Relaxed structures: Cd2HgF6

Biaxial strain was applied to Cd2HgF6 in the (0001) plane. Positive strain is tensile. Indices refer to the conventional cell of the ordered crystal (P-3m1). On the cubic axes of the simpler crystal in which Cd and Hg aren't told apart, (0001) is of the type {111}. The atoms and the rest of the lattice relaxed, so that the only stress is the imposed one.

Cd2HgF6 (P-3m1), -3% biaxial strain in the (0001) plane, relaxed in r2SCAN (VASP):
{"group": "P-3m1", "cell": {"a": 3.741, "c": 9.897}, "sites": [["Cd", "2d", "1/3", "2/3", 0.6622], ["F", "2c", 0, 0, 0.2554], ["F", "2d", "1/3", "2/3", 0.4209], ["F", "2d", "1/3", "2/3", 0.907], ["Hg", "1a", 0, 0, 0]]}

Cd2HgF6 (P-3m1), -3% biaxial strain in the (0001) plane, relaxed in PBEsol (GPAW):
{"group": "P-3m1", "cell": {"a": 3.725, "c": 9.897}, "sites": [["Cd", "2d", "1/3", "2/3", 0.6617], ["F", "2c", 0, 0, 0.2566], ["F", "2d", "1/3", "2/3", 0.4208], ["F", "2d", "1/3", "2/3", 0.9067], ["Hg", "1a", 0, 0, 0]]}

Cd2HgF6 (P-3m1), -1.5% biaxial strain in the (0001) plane, relaxed in r2SCAN (VASP):
{"group": "P-3m1", "cell": {"a": 3.799, "c": 9.67}, "sites": [["Cd", "2d", "1/3", "2/3", 0.6626], ["F", "2c", 0, 0, 0.2563], ["F", "2d", "1/3", "2/3", 0.4192], ["F", "2d", "1/3", "2/3", 0.9084], ["Hg", "1a", 0, 0, 0]]}

Cd2HgF6 (P-3m1), -1.5% biaxial strain in the (0001) plane, relaxed in PBEsol (GPAW):
{"group": "P-3m1", "cell": {"a": 3.783, "c": 9.644}, "sites": [["Cd", "2d", "1/3", "2/3", 0.6622], ["F", "2c", 0, 0, 0.2571], ["F", "2d", "1/3", "2/3", 0.4193], ["F", "2d", "1/3", "2/3", 0.9079], ["Hg", "1a", 0, 0, 0]]}

Cd2HgF6 (P-3m1), +1.5% biaxial strain in the (0001) plane, relaxed in r2SCAN (VASP):
{"group": "P-3m1", "cell": {"a": 3.915, "c": 9.276}, "sites": [["Cd", "2d", "1/3", "2/3", 0.6632], ["F", "2c", 0, 0, 0.2583], ["F", "2d", "1/3", "2/3", 0.4161], ["F", "2d", "1/3", "2/3", 0.9111], ["Hg", "1a", 0, 0, 0]]}

Cd2HgF6 (P-3m1), +1.5% biaxial strain in the (0001) plane, relaxed in PBEsol (GPAW):
{"group": "P-3m1", "cell": {"a": 3.898, "c": 9.227}, "sites": [["Cd", "2d", "1/3", "2/3", 0.6628], ["F", "2c", 0, 0, 0.2588], ["F", "2d", "1/3", "2/3", 0.4162], ["F", "2d", "1/3", "2/3", 0.9103], ["Hg", "1a", 0, 0, 0]]}

Cd2HgF6 (P-3m1), +3% biaxial strain in the (0001) plane, relaxed in r2SCAN (VASP):
{"group": "P-3m1", "cell": {"a": 3.972, "c": 9.103}, "sites": [["Cd", "2d", "1/3", "2/3", 0.6634], ["F", "2c", 0, 0, 0.2595], ["F", "2d", "1/3", "2/3", 0.4144], ["F", "2d", "1/3", "2/3", 0.9126], ["Hg", "1a", 0, 0, 0]]}

Cd2HgF6 (P-3m1), +3% biaxial strain in the (0001) plane, relaxed in PBEsol (GPAW):
{"group": "P-3m1", "cell": {"a": 3.956, "c": 9.049}, "sites": [["Cd", "2d", "1/3", "2/3", 0.6631], ["F", "2c", 0, 0, 0.2597], ["F", "2d", "1/3", "2/3", 0.4148], ["F", "2d", "1/3", "2/3", 0.9117], ["Hg", "1a", 0, 0, 0]]}

Cd2HgF6 (P-3m1), +3% biaxial strain in the (0001) plane, other dimensions held, relaxed in r2SCAN (VASP):
{"group": "P-3m1", "cell": {"a": 3.972, "c": 9.464}, "sites": [["Cd", "2d", "1/3", "2/3", 0.6631], ["F", "2c", 0, 0, 0.2577], ["F", "2d", "1/3", "2/3", 0.4173], ["F", "2d", "1/3", "2/3", 0.9106], ["Hg", "1a", 0, 0, 0]]}

Cd2HgF6 (P-3m1), +3% biaxial strain in the (0001) plane, other dimensions held, relaxed in PBEsol (GPAW):
{"group": "P-3m1", "cell": {"a": 3.956, "c": 9.425}, "sites": [["Cd", "2d", "1/3", "2/3", 0.6628], ["F", "2c", 0, 0, 0.2579], ["F", "2d", "1/3", "2/3", 0.4175], ["F", "2d", "1/3", "2/3", 0.9096], ["Hg", "1a", 0, 0, 0]]}
